Relaxed structures: InGa5PAs5

One point defect at a time was put into InGa5PAs5: P-on-Ga antisite (site 2 of 5); Ga vacancy (site 3 of 5). The perfect cell has 36 atoms. Its lattice was held, and the atoms relaxed.

A neutral P-on-Ga antisite (site 2 of 5) in InGa5PAs5 (Cm), 36-atom cell, spin-polarized, relaxed in PBE (VASP):
36
Lattice="-7.5876 6.1082 -0.0035 7.5876 6.1082 0.0035 2.6631 0 -9.3753" pbc="T T T"
As 7.516 4.013 -9.278
As -0.061 6.108 -9.294
As 7.516 8.204 -9.278
As 3.917 6.108 -8.753
As 3.938 2.026 -8.726
As 3.938 10.19 -8.726
Ga 3.764 4.06 -7.314
Ga -3.852 6.108 -7.304
Ga 3.764 8.157 -7.314
Ga 0.308 2.042 -6.814
Ga 0.311 6.108 -6.833
Ga 0.308 10.174 -6.814
As 1.566 4.084 -6.1
As 9.132 6.108 -6.089
As 1.566 8.133 -6.1
As -1.928 6.108 -5.765
As 5.656 4.084 -5.74
As 5.656 8.133 -5.74
In -2.182 4.074 -4.149
In 5.414 6.108 -4.102
In -2.182 8.142 -4.149
Ga 1.778 4.052 -3.586
Ga -5.816 6.108 -3.592
Ga 1.778 8.164 -3.586
As 3.05 2.024 -2.934
As 3.026 6.108 -2.897
As 3.05 10.192 -2.934
P -0.305 4.063 -2.402
P 7.288 6.108 -2.364
P -0.305 8.154 -2.402
Ga -0.502 2.049 -1.08
Ga -0.517 6.108 -1.129
Ga -0.502 10.168 -1.08
Ga -4.088 4.105 -0.497
P 3.506 6.108 -0.479
Ga -4.088 8.112 -0.497

A neutral Ga vacancy (site 3 of 5) in InGa5PAs5 (Cm), 36-atom cell, relaxed in PBE (VASP):
35
Lattice="-7.5876 6.1082 -0.0035 7.5876 6.1082 0.0035 2.6631 0 -9.3753" pbc="T T T"
As -0.09 6.116 -9.318
As 7.498 8.137 -9.315
As 3.849 10.18 -8.825
As 3.936 2.06 -8.721
As 3.936 6.084 -8.721
Ga -3.904 6.104 -7.35
Ga 3.729 4.072 -7.266
Ga 3.684 8.148 -7.347
Ga 0.283 2.041 -6.858
Ga 0.283 6.103 -6.858
Ga 0.241 10.18 -6.94
As 1.527 4.072 -6.084
As 9.095 6.098 -6.093
As 1.508 8.154 -6.097
As -1.959 6.105 -5.783
As 5.629 8.147 -5.78
As 5.653 4.072 -5.722
In -2.196 4.072 -4.122
In 5.488 6.104 -4.037
In -2.1 8.149 -4.041
Ga 1.813 4.072 -3.584
Ga -5.846 6.156 -3.567
Ga 1.742 8.097 -3.563
As 3.088 2.045 -2.905
As 3.088 6.099 -2.905
As 3.022 10.18 -2.943
P -0.288 4.072 -2.412
P 7.334 6.097 -2.29
P -0.254 8.155 -2.293
Ga -0.497 2.037 -1.122
Ga -0.497 6.107 -1.122
Ga -4.129 4.072 -0.481
Ga 3.554 6.01 -0.44
Ga -4.034 8.243 -0.444
As -2.511 10.18 -0.038
